Trigonal Ru4Co from first principles

The starting structure is that of Ru (Fm-3m), with 1/5 of the Ru replaced by Co in one ordered arrangement.

PBE: plane-wave DFT (Quantum ESPRESSO), gave the structure
PET-OMat-S: machine-learned potential, relaxed for itself

Computing times, on virtual CPUs of a shared server
Method | k-points | One run
PBE (Quantum ESPRESSO) | 16×16×16 | 4.5 min on 16 CPUs
PET-OMat-S | n/a | under 1 s on 1 CPU
One run is the wall time to compute the 5-atom cell from scratch, at fixed geometry with those k-points, plus any analysis of its bands, orbitals and charges, which differs between methods.

The density of states is a broadened average over interpolated bands, and can be 20% or more from the value at the Fermi level itself. Bulk Ru4Co was computed with parallel spins. At its relaxed geometry under PBE, one antiparallel start ends about 45 meV per magnetic atom higher, and no other order was tried.

The crystal is trigonal (R-3m). Its primitive cell in POSCAR format:
Ru4Co
1.0
-1.3369 -2.3157 0
-1.3369 2.3157 0
1.3369 -0.7719 -10.7867
Co Ru
1 4
Direct
0 0 0
0.2008 0.4016 0.6024
0.7992 0.5984 0.3976
0.398 0.7961 0.1941
0.602 0.2039 0.8059

Property | PBE | PET-OMat-S
Formation energy (eV/atom) | 0.155 | 0.162
Spin moment per atom (μB) | 0.30 | n/a
Volume per atom (Å³) | 13.36 | 13.31
Bulk modulus (GPa) | n/a | 255
Density of states at E_F (states/eV per atom) | 1.29 | n/a

It has no band gap in PBE, and the states at the Fermi level are mainly Ru d and Co d.

At 0 K, PET-OMat-S finds no imaginary vibration in a supercell of 80 atoms. In PBE it is unstable against its elements.